Relaxed structures: Ga2Sn2Bi

Films of Ga2Sn2Bi were cut with (100) or (101) faces. Each has the bulk's composition, and bare surfaces. Indices refer to the conventional cell of the ordered crystal (P4/mbm). The in-plane lattice was held at the bulk's, and all atoms relaxed.

Ga2Sn2Bi (P4/mbm), relaxed in PBEsol (our DFT code):
{"group": "P4/mbm", "cell": {"a": 8.532, "c": 3.326}, "sites": [["Bi", "2b", 0, 0, 0.5], ["Ga", "4g", 0.1485, 0.6485, 0], ["Sn", "4h", 0.1485, 0.3515, 0.5]]}

Ga2Sn2Bi (P4/mbm), relaxed in LDA (VASP):
{"group": "P4/mbm", "cell": {"a": 8.468, "c": 3.302}, "sites": [["Bi", "2b", 0, 0, 0.5], ["Ga", "4g", 0.1481, 0.6481, 0], ["Sn", "4h", 0.1487, 0.3513, 0.5]]}

Ga2Sn2Bi (P4/mbm), relaxed in r2SCAN+SOC (our DFT code):
{"group": "P4/mbm", "cell": {"a": 8.689, "c": 3.331}, "sites": [["Bi", "2b", 0, 0, 0.5], ["Ga", "4g", 0.1364, 0.6364, 0], ["Sn", "4h", 0.1573, 0.3427, 0.5]]}

The (100) surface of Ga2Sn2Bi (P4/mbm), 8.6 Å film, relaxed in r2SCAN (our DFT code):
10
Lattice="8.6375 0 0 0 3.3584 0 0 0 19.8453" pbc="T T F"
Sn 1.283 1.679 6.378
Ga 7.449 0 7.229
Bi 4.298 1.679 7.189
Ga 1.116 0 8.801
Sn 3.129 1.679 9.943
Sn 7.448 1.679 9.902
Ga 5.435 0 11.044
Ga 3.13 0 12.616
Bi 8.617 1.679 12.657
Sn 5.602 1.679 13.467

The (100) surface of Ga2Sn2Bi (P4/mbm), 8.6 Å film, relaxed in PBEsol (our DFT code):
10
Lattice="8.5314 0 0 0 3.3273 0 0 0 19.8453" pbc="T T F"
Sn 1.354 1.664 6.354
Ga 7.345 0 7.038
Bi 4.31 1.664 7.461
Ga 1.107 0 8.745
Sn 7.213 1.664 9.66
Sn 2.947 1.664 10.185
Ga 5.372 0 11.101
Bi 0.044 1.664 12.385
Ga 3.079 0 12.807
Sn 5.62 1.664 13.492

The (100) surface of Ga2Sn2Bi (P4/mbm), 8.6 Å film, relaxed in LDA (VASP):
10
Lattice="8.4673 0 0 0 3.3019 0 0 0 19.8453" pbc="T T F"
Sn 1.349 1.651 6.478
Ga 7.238 0 7.049
Bi 4.39 1.651 7.403
Ga 1.014 0 8.826
Sn 7.177 1.651 9.709
Sn 2.944 1.651 10.136
Ga 5.247 0 11.019
Bi 0.156 1.651 12.443
Ga 3.004 0 12.796
Sn 5.583 1.651 13.367

The (100) surface of Ga2Sn2Bi (P4/mbm), 8.6 Å film, relaxed in r2SCAN+SOC (our DFT code):
10
Lattice="8.6892 0 0 0 3.3306 0 0 0 19.8453" pbc="T T F"
Sn 1.33 1.665 6.338
Ga 7.605 0 7.096
Bi 4.29 1.665 7.355
Ga 1.121 0 8.793
Sn 7.376 1.665 9.713
Sn 3.032 1.665 10.132
Ga 5.466 0 11.052
Bi 8.635 1.665 12.49
Ga 3.26 0 12.749
Sn 5.675 1.665 13.507
